K2Au4AsP (P1)

This crystal was modelled from KAu2P (I-42d) by making a 1 + 1 superlattice of P and As (110) planes, then rearranging the As and P atoms into a pattern of space group P1.

How was it computed?
We optimised the atoms and lattice with plane-wave PBEsol in GPAW. We then ran the hybrid HSE06 (VASP) on the result.

Computing times, on virtual CPUs of a shared Intel Xeon server
Method | k-points | One run
PBEsol (GPAW) | 3×3×3 | 7.6 min on 8 CPUs
r2SCAN (VASP) | 3×3×3 | not given
HLE17 (VASP) | 3×3×3 | not given
HSE06 (VASP) | 2×2×2 | not given
One run is the wall time to compute the 24-atom cell from scratch, at fixed geometry with those k-points, plus any analysis of its bands, orbitals and charges, which differs between methods.

The formation energy's elemental references include orthorhombic P.

Where are the atoms?
The crystal is triclinic (P1). Its primitive cell in POSCAR format:
K2Au4AsP
1.0
-0.0096 0.1226 7.9856
-0.0545 -7.6041 3.8759
12.1402 0.1516 3.976
As P K Au
3 3 6 12
Direct
0.9256 0.506 0.1583
0.2377 0.5053 0.4879
0.1777 0.9948 0.6807
0.5856 0.4889 0.8367
0.8301 0.0126 0.3351
0.4976 0.995 0.999
0.4114 0.5008 0.1663
0.7529 0.5001 0.4979
0.0816 0.494 0.8377
0.005 0.9967 0.9948
0.329 0.0015 0.3344
0.6609 0.9985 0.6722
0.5478 0.2401 0.9194
0.8844 0.2536 0.2565
0.215 0.2508 0.5896
0.8862 0.7704 0.2397
0.2185 0.7507 0.5785
0.5472 0.7415 0.9157
0.209 0.2362 0.0766
0.5337 0.2476 0.406
0.8739 0.2545 0.7518
0.0132 0.777 0.4248
0.3815 0.7201 0.7536
0.6945 0.7634 0.0868

What does the calculation predict?
Property | PBEsol | HSE06
Band gap (eV) | 0.36 | 0.95
Formation energy (eV/atom) | −0.257 | n/a
Volume per atom (Å³) | 30.97 | n/a
Harmonic-mean electron mass (m_e) | 0.368 | n/a

In PBEsol the gap is indirect; the valence edge is mainly Au d and Au s; the conduction edge is mainly Au s, Au p and Au d. The machine-learned potential MACE-MPA-0 has no result, as it relaxes the crystal to another structure.